Relaxed structures: GdPtHgMg

Hydrostatic pressure was applied to GdPtHgMg. The atoms and the lattice relaxed at each pressure.

GdPtHgMg (F-43m), at 1.5 GPa, spin-polarized, relaxed in PBE:
{"group": "F-43m", "cell": {"a": 6.958}, "sites": [["Gd", "4a", 0, 0, 0], ["Hg", "4c", 0.25, 0.25, 0.25], ["Mg", "4b", 0, 0, 0.5], ["Pt", "4d", 0.25, 0.25, 0.75]]}

GdPtHgMg (F-43m), at 3 GPa, spin-polarized, relaxed in PBE:
{"group": "F-43m", "cell": {"a": 6.92}, "sites": [["Gd", "4a", 0, 0, 0], ["Hg", "4d", 0.25, 0.25, 0.75], ["Mg", "4b", 0, 0, 0.5], ["Pt", "4c", 0.25, 0.25, 0.25]]}

GdPtHgMg (F-43m), at 4.5 GPa, spin-polarized, relaxed in PBE:
{"group": "F-43m", "cell": {"a": 6.885}, "sites": [["Gd", "4a", 0, 0, 0], ["Hg", "4c", 0.25, 0.25, 0.25], ["Mg", "4b", 0, 0, 0.5], ["Pt", "4d", 0.25, 0.25, 0.75]]}
